Relaxed structures: Ti2Ge

Films of Ti2Ge with (10-10) faces were cut to different thicknesses. Each has the bulk's composition, and bare surfaces. The in-plane lattice was held at the bulk's, and all atoms relaxed.

The (10-10) surface of Ti2Ge (P-62m), 6.0 Å film, relaxed in r2SCAN:
9
Lattice="6.9295 0 0 0 3.5157 0 0 0 17.8051" pbc="T T F"
Ti 1.971 0 6.727
Ge 6.917 1.758 6.954
Ti 4.321 1.758 7.155
Ge 3.631 0 8.903
Ti 6.306 0 8.903
Ti 1.757 1.758 8.903
Ti 4.321 1.758 10.65
Ge 6.917 1.758 10.851
Ti 1.971 0 11.078

The (10-10) surface of Ti2Ge (P-62m), 6.0 Å film, relaxed in PBEsol:
9
Lattice="6.8938 0 0 0 3.4703 0 0 0 17.8051" pbc="T T F"
Ti 1.996 0 6.737
Ge 6.887 1.735 6.944
Ti 4.318 1.735 7.185
Ge 3.575 0 8.903
Ti 6.224 0 8.903
Ti 1.715 1.735 8.903
Ti 4.318 1.735 10.621
Ge 6.887 1.735 10.861
Ti 1.996 0 11.068

The (10-10) surface of Ti2Ge (P-62m), 11.9 Å film, relaxed in r2SCAN:
18
Lattice="6.9295 0 0 0 3.5157 0 0 0 23.7753" pbc="T T F"
Ti 1.932 0 6.717
Ge 6.902 1.758 6.946
Ti 4.326 1.758 7.171
Ge 3.547 0 8.831
Ti 6.275 0 8.891
Ti 1.71 1.758 8.907
Ti 4.376 1.758 10.453
Ge 0.017 1.758 10.891
Ti 2.098 0 11.307
Ti 5.563 0 12.468
Ge 3.481 1.758 12.884
Ti 0.911 1.758 13.323
Ge 0.082 0 14.944
Ti 2.81 0 14.884
Ti 5.175 1.758 14.868
Ti 0.861 1.758 16.604
Ge 3.437 1.758 16.83
Ti 5.397 0 17.058

The (10-10) surface of Ti2Ge (P-62m), 11.9 Å film, relaxed in PBEsol:
18
Lattice="6.8938 0 0 0 3.4703 0 0 0 23.7753" pbc="T T F"
Ti 1.955 0 6.75
Ge 6.871 1.735 6.957
Ti 4.316 1.735 7.206
Ge 3.52 0 8.86
Ti 6.223 0 8.901
Ti 1.686 1.735 8.916
Ti 4.355 1.735 10.472
Ge 0.012 1.735 10.891
Ti 2.084 0 11.309
Ti 5.531 0 12.466
Ge 3.459 1.735 12.884
Ti 0.908 1.735 13.303
Ge 0.073 0 14.916
Ti 2.776 0 14.874
Ti 5.133 1.735 14.859
Ti 0.869 1.735 16.569
Ge 3.424 1.735 16.819
Ti 5.402 0 17.025

The (10-10) surface of Ti2Ge (P-62m), 17.9 Å film, relaxed in r2SCAN:
27
Lattice="6.9295 0 0 0 3.5157 0 0 0 29.7455" pbc="T T F"
Ti 1.926 0 6.701
Ge 6.897 1.758 6.93
Ti 4.321 1.758 7.157
Ge 3.543 0 8.817
Ti 6.272 0 8.878
Ti 1.705 1.758 8.89
Ti 4.37 1.758 10.436
Ge 0.014 1.758 10.88
Ti 2.095 0 11.286
Ti 5.543 0 12.45
Ge 3.473 1.758 12.875
Ti 0.909 1.758 13.317
Ge 0.007 0 14.873
Ti 2.799 0 14.873
Ti 5.142 1.758 14.873
Ti 0.909 1.758 16.428
Ge 3.473 1.758 16.87
Ti 5.543 0 17.295
Ti 2.095 0 18.459
Ge 0.014 1.758 18.866
Ti 4.37 1.758 19.31
Ge 3.543 0 20.928
Ti 6.272 0 20.868
Ti 1.705 1.758 20.855
Ti 4.321 1.758 22.588
Ge 6.897 1.758 22.815
Ti 1.926 0 23.044

The (10-10) surface of Ti2Ge (P-62m), 17.9 Å film, relaxed in PBEsol:
27
Lattice="6.8938 0 0 0 3.4703 0 0 0 29.7455" pbc="T T F"
Ti 1.951 0 6.749
Ge 6.868 1.735 6.957
Ti 4.312 1.735 7.208
Ge 3.516 0 8.861
Ti 6.222 0 8.904
Ti 1.682 1.735 8.916
Ti 4.352 1.735 10.47
Ge 0.012 1.735 10.897
Ti 2.082 0 11.303
Ti 5.513 0 12.467
Ge 3.452 1.735 12.888
Ti 0.904 1.735 13.318
Ge 0.005 0 14.873
Ti 2.778 0 14.873
Ti 5.105 1.735 14.873
Ti 0.904 1.735 16.428
Ge 3.452 1.735 16.858
Ti 5.513 0 17.279
Ti 2.082 0 18.443
Ge 0.012 1.735 18.848
Ti 4.352 1.735 19.275
Ti 6.222 0 20.842
Ti 1.682 1.735 20.829
Ge 3.516 0 20.884
Ti 4.312 1.735 22.537
Ge 6.868 1.735 22.788
Ti 1.951 0 22.997
